V3WTi2C6 (P-3m1)

This crystal was built from Ta3WTi2C6 (P-3m1; itself made from TaC by substitution) by replacing Ta by V.

Method
Our DFT code relaxed the cell in r2SCAN, with our DFT code's soft PAW datasets, plane waves to 500 eV, Gaussian smearing of 0.1 eV. A copy was also relaxed with the hybrid HSE06 (our DFT code) and PBEsol (our DFT code).

Computing times, on virtual CPUs of a shared AMD EPYC server
Method | k-points | One run
r2SCAN (our DFT code) | 11×11×2 | 24 s on 1 CPU
PBEsol (our DFT code) | 11×11×2 | 18 s on 1 CPU
MS1 (VASP) | 11×11×2 | not given
r2SCAN+SOC (our DFT code) | 11×11×2 | 67 s on 1 CPU
HSE06 (our DFT code) | 10×10×2 | 38 s on 4 CPUs
One run is the wall time to compute the 12-atom cell from scratch, at fixed geometry with those k-points, plus any analysis of its bands, orbitals and charges, which differs between methods.

The formation energy's elemental references include diamond-cubic C. HSE06 tends to make a metal's bands too wide and its moments too large, so a GGA is often nearer to measurement. The density of states is a broadened average over interpolated bands, and can be 20% or more from the value at the Fermi level itself.

Structure
The crystal is trigonal (P-3m1). Its primitive cell in fractional coordinates:
a, b, c = 2.996, 2.996, 14.737 Å; α, β, γ = 90°, 90°, 120°
C 0 0 0.2525
C 0.3333 0.6667 0.413
C 0.6667 0.3333 0.587
C 0 0 0.7475
C 0.3333 0.6667 0.9198
C 0.6667 0.3333 0.0802
Ti 0.3333 0.6667 0.1654
Ti 0.6667 0.3333 0.8346
V 0.6667 0.3333 0.3321
V 0.3333 0.6667 0.6679
V 0 0 0
W 0 0 0.5

Properties
Property | r2SCAN | HSE06 | PBEsol
Formation energy (eV/atom) | −0.623 | −0.594 | −0.565
Volume per atom (Å³) | 9.55 | 9.34 | 9.36
Bulk modulus (GPa) | n/a | n/a | 315
Density of states within 0.4 eV of E_F (states/eV per atom) | 0.43 | 0.32 | 0.44
Shear modulus (GPa) | n/a | n/a | 212
Debye temperature from elasticity (K) | n/a | n/a | 834

It has no band gap in r2SCAN. It has none in HSE06 either.

Stability
At 0 K, PBEsol finds no imaginary vibration at the zone centre, though the machine-learned potential PET-OMAD-S finds it unstable, with imaginary vibration in a supercell of 48 atoms (down to 92i cm⁻¹).